Relaxed structures: YScN2

Biaxial strain was applied to YScN2 in the (001) plane. Positive strain is tensile. Indices refer to the conventional cell of the ordered crystal (C2/m). On the cubic axes of the simpler crystal in which Sc and Y aren't told apart, (001) is of the type {311}. The atoms and the rest of the lattice relaxed, so that the only stress is the imposed one.

YScN2 (C2/m), +1% biaxial strain in the (001) plane, relaxed in PBEsol (VASP):
{"group": "C2/m", "cell": {"a": 11.061, "b": 3.338, "c": 5.715, "beta": 100.28}, "sites": [["N", "2a", 0, 0, 0], ["N", "2d", 0, 0.5, 0.5], ["N", "4i", 0.2467, 0, 0.7667], ["Sc", "4i", 0.1271, 0.5, 0.8797], ["Y", "4i", 0.124, 0, 0.3715]]}

YScN2 (C2/m), +2% biaxial strain in the (001) plane, relaxed in PBEsol (VASP):
{"group": "C2/m", "cell": {"a": 11.17, "b": 3.371, "c": 5.692, "beta": 100.49}, "sites": [["N", "2a", 0, 0, 0], ["N", "2d", 0, 0.5, 0.5], ["N", "4i", 0.2472, 0, 0.7666], ["Sc", "4i", 0.1273, 0.5, 0.8795], ["Y", "4i", 0.1238, 0, 0.3719]]}

YScN2 (C2/m), +3% biaxial strain in the (001) plane, relaxed in PBEsol (VASP):
{"group": "C2/m", "cell": {"a": 11.28, "b": 3.404, "c": 5.67, "beta": 100.74}, "sites": [["N", "2a", 0, 0, 0], ["N", "2d", 0, 0.5, 0.5], ["N", "4i", 0.2476, 0, 0.7666], ["Sc", "4i", 0.1276, 0.5, 0.8793], ["Y", "4i", 0.1235, 0, 0.3722]]}

YScN2 (C2/m), +3% biaxial strain in the (001) plane, other dimensions held, relaxed in PBEsol (VASP):
{"group": "C2/m", "cell": {"a": 11.28, "b": 3.404, "c": 5.745, "beta": 100.4}, "sites": [["N", "2a", 0, 0, 0], ["N", "2d", 0, 0.5, 0.5], ["N", "4i", 0.2476, 0, 0.7668], ["Sc", "4i", 0.128, 0.5, 0.8803], ["Y", "4i", 0.1232, 0, 0.3715]]}
